Crystal record: GaAl3AsSb3 (Cm)

GaAl3AsSb3 was built from GaAl3PSb3 (Cm; itself made from AlSb by substitution) by replacing P by As.

PBEsol: plane-wave DFT (VASP), gave the structure
HSE06@PBE: hybrid DFT (GPAW), at the PBEsol geometry
PET-MAD-S 1.6: machine-learned potential, relaxed for itself
LAK: meta-GGA DFT (VASP), relaxed for itself

Computing times, on virtual CPUs of a shared server
Method | k-points | One run
PBEsol (VASP) | 9×9×5 | not given
LAK (VASP) | 9×9×5 | not given
HSE06@PBE (GPAW) | 5×5×3 | 6 min on 8 CPUs
PET-MAD-S 1.6 | n/a | under 1 s on 1 CPU
One run is the wall time to compute the 8-atom cell from scratch, at fixed geometry with those k-points, plus any analysis of its bands, orbitals and charges, which differs between methods.

The crystal is monoclinic (Cm). Its primitive cell in extended XYZ format, in Å:
8
Lattice="7.0763 -2.1346 -0.0043 7.0763 2.1346 -0.0043 -1.291 0 7.2845" pbc="T T T"
Al 0.157 0 0.013
Al 10.236 0 1.693
Al 6.383 0 3.638
As 2.59 0 0.46
Ga 2.52 0 5.565
Sb 12.848 0 2.211
Sb 9.001 0 4.102
Sb 5.142 0 5.96

Ga has 1 As at 2.50 and 3 Sb at 2.65 Å.

At 0 K, PET-MAD-S 1.6 finds no imaginary vibration in a supercell of 64 atoms.

Property | Method and value
Band gap (eV) | PBEsol gives 0.38, HSE06@PBE gives 1.03, LAK gives 0.85
Formation energy (eV/atom) | PBEsol gives −0.164, PET-MAD-S 1.6 gives −0.311
Volume per atom (Å³) | PBEsol gives 27.51, PET-MAD-S 1.6 gives 27.68, LAK gives 28.83
Bulk modulus (GPa) | PET-MAD-S 1.6 gives 54
Harmonic-mean electron mass (m_e) | PBEsol gives 0.058
Harmonic-mean hole mass (m_e) | PBEsol gives 0.13

In PBEsol the gap is direct; the valence edge is mainly Sb p.